Relaxed structures: ZrPdAl5

In ZrPdAl5, one Al atom in 20 (11-fold site) was replaced by Ni or Zn. All runs used one cell of 28 atoms, in which the atoms and the lattice relaxed.

ZrPdAl5 (P4/mmm), relaxed in r2SCAN:
{"group": "P4/mmm", "cell": {"a": 4.217, "c": 6.741}, "sites": [["Al", "1c", 0.5, 0.5, 0], ["Al", "4i", 0, 0.5, 0.2925], ["Pd", "1b", 0, 0, 0.5], ["Zr", "1a", 0, 0, 0]]}

ZrPdAl5 (P4/mmm), relaxed in PBEsol:
{"group": "P4/mmm", "cell": {"a": 4.207, "c": 6.71}, "sites": [["Al", "1c", 0.5, 0.5, 0], ["Al", "4i", 0, 0.5, 0.292], ["Pd", "1b", 0, 0, 0.5], ["Zr", "1a", 0, 0, 0]]}

ZrPdAl5 (P4/mmm), relaxed in HSE06:
{"group": "P4/mmm", "cell": {"a": 4.213, "c": 6.746}, "sites": [["Al", "1c", 0.5, 0.5, 0], ["Al", "4i", 0, 0.5, 0.2929], ["Pd", "1b", 0, 0, 0.5], ["Zr", "1a", 0, 0, 0]]}

ZrPdAl5 (P4/mmm), relaxed in HSE03:
{"group": "P4/mmm", "cell": {"a": 4.217, "c": 6.748}, "sites": [["Al", "1c", 0.5, 0.5, 0], ["Al", "4i", 0, 0.5, 0.2928], ["Pd", "1b", 0, 0, 0.5], ["Zr", "1a", 0, 0, 0]]}

Ni substituting for Al (11-fold site) in ZrPdAl5 (P4/mmm), 1 in 20, relaxed in r2SCAN:
28
Lattice="0 8.4234 0 -8.3697 0 0 4.1848 4.2117 6.7236" pbc="T T T"
Al -6.35 2.106 0.035
Al -2.02 2.106 0.035
Zr -4.185 4.248 0.02
Zr 0 4.281 0.005
Al -6.264 6.318 0.004
Al -2.105 6.318 0.004
Zr -4.185 8.387 0.02
Zr 0 8.354 0.005
Ni 0 2.106 1.66
Al -4.185 2.106 1.937
Al -6.352 4.008 2
Al -2.017 4.008 2
Al -4.185 6.318 1.985
Al 0 6.318 1.985
Al -6.352 8.627 2
Al -2.017 8.627 2
Pd -4.185 4.203 3.342
Pd -4.185 8.432 3.342
Pd 0 4.279 3.415
Pd 0 8.356 3.415
Al 0 10.529 4.59
Al -4.185 10.529 4.737
Al -2.1 4.229 4.777
Al 2.1 4.229 4.777
Al -4.185 6.318 4.771
Al 0 6.318 4.821
Al -2.1 8.406 4.777
Al 2.1 8.406 4.777

Ni substituting for Al (11-fold site) in ZrPdAl5 (P4/mmm), 1 in 20, relaxed in PBEsol:
28
Lattice="0 8.3948 0 -8.3335 0 0 4.1667 4.1974 6.7061" pbc="T T T"
Al -6.326 2.099 0.029
Al -2.008 2.099 0.029
Zr -4.167 4.236 0.02
Zr 0 4.268 0.005
Al -6.237 6.296 0.007
Al -2.096 6.296 0.007
Zr 0 8.324 0.005
Zr -4.167 8.356 0.02
Ni 0 2.099 1.671
Al -4.167 2.099 1.925
Al -6.327 3.976 1.995
Al -2.006 3.976 1.995
Al -4.167 6.296 1.976
Al 0 6.296 1.976
Al -6.327 8.616 1.995
Al -2.006 8.616 1.995
Pd -4.167 4.19 3.331
Pd -4.167 8.402 3.331
Pd 0 4.269 3.406
Pd 0 8.324 3.406
Al 0 10.494 4.563
Al -4.167 10.494 4.723
Al -2.093 4.216 4.769
Al 2.093 4.216 4.769
Al -4.167 6.296 4.757
Al 0 6.296 4.816
Al -2.093 8.377 4.769
Al 2.093 8.377 4.769

Ni substituting for Al (11-fold site) in ZrPdAl5 (P4/mmm), 1 in 20, relaxed in HSE06:
28
Lattice="0 8.4202 0 -8.3567 0 0 4.1784 4.2101 6.7268" pbc="T T T"
Al -6.349 2.105 0.039
Al -2.008 2.105 0.039
Zr -4.178 4.243 0.022
Al -6.252 6.315 0.006
Al -2.105 6.315 0.006
Zr -4.178 8.387 0.022
Ni 0 2.105 1.67
Al -4.178 2.105 1.937
Al -6.351 3.998 2.005
Al -2.006 3.998 2.005
Al -4.178 6.315 1.985
Al 0 6.315 1.985
Al -6.351 8.632 2.005
Al -2.006 8.632 2.005
Pd -4.178 4.201 3.34
Pd -4.178 8.429 3.34
Pd 0 4.289 3.423
Pd 0 8.342 3.423
Al 0 10.525 4.572
Al -4.178 10.525 4.729
Al -2.098 4.224 4.778
Al 2.098 4.224 4.778
Al -4.178 6.315 4.768
Al 0 6.315 4.83
Al -2.098 8.407 4.778
Al 2.098 8.407 4.778
Zr -4.178 8.498 6.725
Zr -4.178 12.553 6.725

Ni substituting for Al (11-fold site) in ZrPdAl5 (P4/mmm), 1 in 20, relaxed in HSE03:
28
Lattice="0 8.4252 0 -8.3622 0 0 4.1811 4.2126 6.7324" pbc="T T T"
Al -6.352 2.106 0.038
Al -2.01 2.106 0.038
Zr -4.181 4.247 0.022
Al -6.256 6.319 0.006
Al -2.106 6.319 0.006
Zr -4.181 8.391 0.022
Ni 0 2.106 1.671
Al -4.181 2.106 1.938
Al -6.355 3.999 2.007
Al -2.008 3.999 2.007
Al -4.181 6.319 1.986
Al 0 6.319 1.986
Al -6.355 8.639 2.007
Al -2.008 8.639 2.007
Pd -4.181 4.204 3.343
Pd -4.181 8.434 3.343
Pd 0 4.291 3.426
Pd 0 8.347 3.426
Al 0 10.531 4.577
Al -4.181 10.531 4.733
Al -2.099 4.226 4.783
Al 2.099 4.226 4.783
Al -4.181 6.319 4.774
Al 0 6.319 4.835
Al -2.099 8.411 4.783
Al 2.099 8.411 4.783
Zr -4.181 8.503 6.731
Zr -4.181 12.56 6.731

Zn substituting for Al (11-fold site) in ZrPdAl5 (P4/mmm), 1 in 20, relaxed in r2SCAN:
28
Lattice="0 8.4411 0 -8.4216 0 0 4.2108 4.2205 6.7277" pbc="T T T"
Al -6.327 2.11 0.003
Al -2.095 2.11 0.003
Zr -4.211 4.226 0.006
Zr 0 4.234 0.001
Zr -4.211 8.435 0.006
Zr 0 8.427 0.001
Zn 0 2.11 1.917
Al -4.211 2.11 1.964
Al -6.332 4.202 1.975
Al -2.09 4.202 1.975
Al -4.211 6.331 1.973
Al 0 6.331 1.968
Al -6.332 8.46 1.975
Al -2.09 8.46 1.975
Pd -4.211 4.218 3.361
Pd 0 4.252 3.382
Pd -4.211 8.443 3.361
Pd 0 8.41 3.382
Al 0 10.551 4.712
Al -2.105 4.222 4.762
Al 2.105 4.222 4.762
Al -4.211 6.331 4.767
Al 0 6.331 4.772
Al -2.105 8.439 4.762
Al 2.105 8.439 4.762
Al -4.211 10.551 4.752
Al -2.101 10.551 6.727
Al 2.101 10.551 6.727

Zn substituting for Al (11-fold site) in ZrPdAl5 (P4/mmm), 1 in 20, relaxed in PBEsol:
28
Lattice="0 8.4129 0 -8.393 0 0 4.1965 4.2065 6.7053" pbc="T T T"
Al -6.307 2.103 0.005
Al -2.086 2.103 0.005
Zr -4.197 4.213 0.006
Zr 0 4.22 0.002
Zr -4.197 8.406 0.006
Zr 0 8.399 0.002
Zn 0 2.103 1.907
Al -4.197 2.103 1.954
Al -6.311 4.184 1.966
Al -2.082 4.184 1.966
Al -4.197 6.31 1.965
Al 0 6.31 1.959
Al -6.311 8.436 1.966
Al -2.082 8.436 1.966
Pd -4.197 4.205 3.349
Pd -4.197 8.415 3.349
Pd 0 4.236 3.369
Pd 0 8.384 3.369
Al -2.098 4.208 4.749
Al 2.098 4.208 4.749
Al -2.098 8.411 4.749
Al 2.098 8.411 4.749
Al -4.197 10.516 4.739
Al 0 10.516 4.694
Al -4.197 6.31 4.753
Al 0 6.31 4.759
Al -2.094 10.516 6.704
Al 2.094 10.516 6.704

Zn substituting for Al (11-fold site) in ZrPdAl5 (P4/mmm), 1 in 20, relaxed in HSE06:
28
Lattice="0 8.4419 0 -8.419 0 0 4.2095 4.221 6.7278" pbc="T T T"
Al -6.325 2.11 0.001
Al -2.094 2.11 0.001
Zr -4.21 4.228 0.007
Al -6.309 6.331 -0.001
Al -2.11 6.331 -0.001
Zr -4.21 8.435 0.007
Zn 0 2.11 1.926
Al -4.21 2.11 1.965
Al -6.331 4.203 1.976
Al -2.088 4.203 1.976
Al -4.21 6.331 1.977
Al 0 6.331 1.971
Al -6.331 8.459 1.976
Al -2.088 8.459 1.976
Pd -4.21 4.219 3.36
Pd 0 4.257 3.386
Pd -4.21 8.444 3.36
Pd 0 8.406 3.386
Al -4.21 10.552 4.747
Al 0 10.552 4.712
Al -2.105 4.224 4.759
Al 2.105 4.224 4.759
Al -4.21 6.331 4.765
Al 0 6.331 4.774
Al -2.105 8.439 4.759
Al 2.105 8.439 4.759
Zr -4.21 8.463 6.725
Zr -4.21 12.642 6.725

Zn substituting for Al (11-fold site) in ZrPdAl5 (P4/mmm), 1 in 20, relaxed in HSE03:
28
Lattice="0 8.4474 0 -8.4244 0 0 4.2122 4.2237 6.7336" pbc="T T T"
Al -6.329 2.112 0.001
Al -2.096 2.112 0.001
Zr -4.212 4.231 0.006
Zr -4.212 8.44 0.006
Zn 0 2.112 1.927
Al -4.212 2.112 1.966
Al -6.335 4.207 1.977
Al -2.089 4.207 1.977
Al -4.212 6.336 1.978
Al 0 6.336 1.972
Al -6.335 8.464 1.977
Al -2.089 8.464 1.977
Pd -4.212 4.221 3.363
Pd 0 4.26 3.389
Pd -4.212 8.45 3.363
Pd 0 8.411 3.389
Al 0 10.559 4.717
Al -2.106 4.226 4.764
Al 2.106 4.226 4.764
Al -4.212 6.336 4.77
Al 0 6.336 4.779
Al -2.106 8.445 4.764
Al 2.106 8.445 4.764
Al -4.212 10.559 4.752
Zr -4.212 8.468 6.73
Al -2.101 10.559 6.733
Al 2.101 10.559 6.733
Zr -4.212 12.651 6.73
